Relaxed structures: Y5RuAg4

Films of Y5RuAg4 were cut with (110) or (101) faces. Each has the bulk's composition, and bare surfaces. Indices refer to the conventional cell of the ordered crystal (P4/mmm). The in-plane lattice was held at the bulk's, and all atoms relaxed.

Y5RuAg4 (P4/mmm), relaxed in PBEsol:
{"group": "P4/mmm", "cell": {"a": 3.5, "c": 18.06}, "sites": [["Ag", "2h", 0.5, 0.5, 0.1008], ["Ag", "2h", 0.5, 0.5, 0.3057], ["Ru", "1d", 0.5, 0.5, 0.5], ["Y", "1a", 0, 0, 0], ["Y", "2g", 0, 0, 0.2032], ["Y", "2g", 0, 0, 0.4109]]}

The (110) surface of Y5RuAg4 (P4/mmm), 9.9 Å film, relaxed in r2SCAN:
40
Lattice="18.2255 0 0 0 5.014 0 0 0 20.424" pbc="T T F"
Y 0 2.507 6.257
Y 3.697 2.507 6.354
Y 14.528 2.507 6.354
Ag 1.828 0 6.6
Ag 16.398 0 6.6
Y 7.51 2.507 6.562
Y 10.716 2.507 6.562
Ag 5.572 0 6.686
Ag 12.654 0 6.686
Ru 9.113 0 6.856
Ag 1.787 2.507 8.695
Ag 16.439 2.507 8.695
Ag 5.463 2.507 8.816
Ag 12.763 2.507 8.816
Y 0 0 8.978
Y 3.648 0 8.975
Y 7.47 0 9.037
Y 10.756 0 9.037
Y 14.577 0 8.975
Ru 9.113 2.507 8.958
Y 0 2.507 11.446
Y 3.648 2.507 11.449
Y 7.47 2.507 11.387
Y 10.756 2.507 11.387
Y 14.577 2.507 11.449
Ru 9.113 0 11.466
Ag 5.463 0 11.608
Ag 12.763 0 11.608
Ag 1.787 0 11.729
Ag 16.439 0 11.729
Ru 9.113 2.507 13.568
Ag 5.572 2.507 13.738
Ag 12.654 2.507 13.738
Ag 1.828 2.507 13.824
Ag 16.398 2.507 13.824
Y 7.51 0 13.862
Y 10.716 0 13.862
Y 3.697 0 14.07
Y 14.528 0 14.07
Y 0 0 14.167

The (110) surface of Y5RuAg4 (P4/mmm), 9.9 Å film, relaxed in PBEsol:
40
Lattice="18.0599 0 0 0 4.9494 0 0 0 20.424" pbc="T T F"
Y 0 2.475 6.3
Y 3.674 2.475 6.386
Y 14.386 2.475 6.386
Y 7.441 2.475 6.593
Y 10.619 2.475 6.593
Ag 1.81 0 6.659
Ag 5.522 0 6.734
Ag 12.537 0 6.734
Ag 16.25 0 6.659
Ru 9.03 0 6.902
Ag 1.778 2.475 8.697
Ag 16.282 2.475 8.697
Ag 5.414 2.475 8.818
Ag 12.646 2.475 8.818
Y 0 0 9.006
Y 3.62 0 8.997
Y 14.439 0 8.997
Ru 9.03 2.475 8.96
Y 7.397 0 9.056
Y 10.663 0 9.056
Y 0 2.475 11.418
Y 3.62 2.475 11.427
Y 7.397 2.475 11.368
Y 10.663 2.475 11.368
Y 14.439 2.475 11.427
Ru 9.03 0 11.464
Ag 5.414 0 11.606
Ag 12.646 0 11.606
Ag 1.778 0 11.727
Ag 16.282 0 11.727
Ru 9.03 2.475 13.522
Ag 5.522 2.475 13.69
Ag 12.537 2.475 13.69
Y 7.441 0 13.831
Y 10.619 0 13.831
Ag 1.81 2.475 13.765
Ag 16.25 2.475 13.765
Y 3.674 0 14.038
Y 14.386 0 14.038
Y 0 0 14.124

The (101) surface of Y5RuAg4 (P4/mmm), 10.3 Å film, relaxed in r2SCAN:
30
Lattice="18.5671 0 0 0 3.5454 0 0 0 22.6954" pbc="T T F"
Ag 1.438 1.773 6.312
Y 10.159 0 6.859
Ag 4.988 1.773 7.125
Y 14.073 0 7.359
Y 17.817 0 7.695
Y 2.817 0 8.333
Ru 8.888 1.773 8.349
Ag 12.017 1.773 8.647
Y 6.851 0 8.991
Ag 15.812 1.773 9.177
Ag 0.664 1.773 9.783
Ag 4.429 1.773 10.246
Y 9.936 0 10.363
Y 13.587 0 10.835
Y 17.223 0 11.348
Ru 7.94 1.773 11.348
Y 2.293 0 11.86
Y 5.943 0 12.332
Ag 11.45 1.773 12.449
Ag 15.216 1.773 12.913
Ag 0.068 1.773 13.519
Y 9.029 0 13.704
Ag 3.863 1.773 14.048
Ru 6.991 1.773 14.347
Y 13.062 0 14.363
Y 16.629 0 15
Y 1.807 0 15.336
Ag 10.891 1.773 15.57
Y 5.72 0 15.837
Ag 14.441 1.773 16.383

The (101) surface of Y5RuAg4 (P4/mmm), 10.3 Å film, relaxed in PBEsol:
30
Lattice="18.3959 0 0 0 3.4997 0 0 0 22.6954" pbc="T T F"
Ag 1.394 1.75 6.401
Y 10.078 0 6.897
Ag 4.936 1.75 7.184
Y 13.939 0 7.411
Y 17.637 0 7.739
Y 2.791 0 8.363
Ru 8.824 1.75 8.398
Ag 11.892 1.75 8.695
Y 6.779 0 9.009
Ag 15.649 1.75 9.224
Ag 0.66 1.75 9.798
Ag 4.386 1.75 10.25
Y 9.854 0 10.385
Y 13.455 0 10.838
Y 17.064 0 11.348
Ru 7.866 1.75 11.348
Y 2.278 0 11.857
Y 5.879 0 12.31
Ag 11.347 1.75 12.445
Ag 15.073 1.75 12.898
Ag 0.084 1.75 13.471
Y 8.954 0 13.686
Ag 3.841 1.75 14
Y 12.941 0 14.332
Ru 6.909 1.75 14.297
Y 16.492 0 14.957
Y 1.794 0 15.284
Ag 10.797 1.75 15.511
Y 5.655 0 15.798
Ag 14.339 1.75 16.294
